As2TeO6 (Aea2)

This crystal was derived from Bi2WO6 (Aea2) by replacing W by Te, then replacing Bi by As.

VASP relaxed the cell in r2SCAN, with PBE PAW potentials (O, As, Te), a 520 eV cutoff, Gaussian smearing of 0.02 eV. That geometry also served for the hybrid HSE06 (VASP).

Computing times, on virtual CPUs of a shared AMD EPYC server
Method | k-points | One run
r2SCAN (VASP) | 5×5×5 | 4.3 min on 8 CPUs
SCAN (VASP) | 5×5×5 | 9.6 min on 2 CPUs
HSE06 (VASP) | 3×3×3 | 10 min on 16 CPUs
One run is the wall time to compute the 18-atom cell from scratch, at fixed geometry with those k-points, plus any analysis of its bands, orbitals and charges, which differs between methods.

The cell's proportions changed by 22% as it relaxed. A machine-learned potential finds that this structure, once disturbed, distorts and gains at least 12 meV per atom. Spin-orbit coupling is left out of the properties listed below, though the crystal holds Te. Optical values are for the mean permittivity over polarisations, from direct transitions, broadened by 0.1 eV or more, and lack excitons, local fields and phonons. They have a k-mesh of their own (8×8×8), which can leave them a few per cent off. For HSE06 they come from the transitions of r2SCAN, all moved by the difference between the direct gaps, which can jump by a few tenths of an eV where that gap changes its k-point or its bands. The onset of absorption is not the band gap. In tests on known crystals, it was typically 23% too low in PBEsol and 8% too low in r2SCAN, but 9% too high with the hybrid HSE06.

The crystal is orthorhombic (Aea2). Its primitive cell in POSCAR format:
As2TeO6
1.0
0 4.8394 0
9.511 0 -2.6653
-9.511 0 -2.6653
O Te As
12 2 4
Direct
0.8463 0.673 0.4911
0.1537 0.4911 0.673
0.6537 0.173 0.9911
0.3463 0.9911 0.173
0.803 0.4963 0.0835
0.197 0.0835 0.4963
0.697 0.9963 0.5835
0.303 0.5835 0.9963
0.7521 0.2723 0.3441
0.2479 0.3441 0.2723
0.7479 0.7723 0.8441
0.2521 0.8441 0.7723
0 0.5579 0.5579
0.5 0.0579 0.0579
0.9129 0.1719 0.8511
0.0871 0.8511 0.1719
0.5871 0.6719 0.3511
0.4129 0.3511 0.6719

Property | Method and value
Band gap (eV) | r2SCAN gives 1.23, HSE06 gives 1.95
Formation energy (eV/atom) | r2SCAN gives −1.136
Volume per atom (Å³) | r2SCAN gives 13.63
Onset of strong absorption (10 per μm), in eV | r2SCAN gives 3.62, HSE06 gives 4.26

In r2SCAN the valence edge is mainly O p; the conduction edge is mainly O p and Te s. In GPAW, PBEsol gives a band gap of 0.70 eV (while in VASP it gives 0.61 eV). Local-orbital LDA in the program GPAW disagrees on the band gap, giving 0.54 eV. PBEsol in the program VASP disagrees on the band gap, giving 0.61 eV.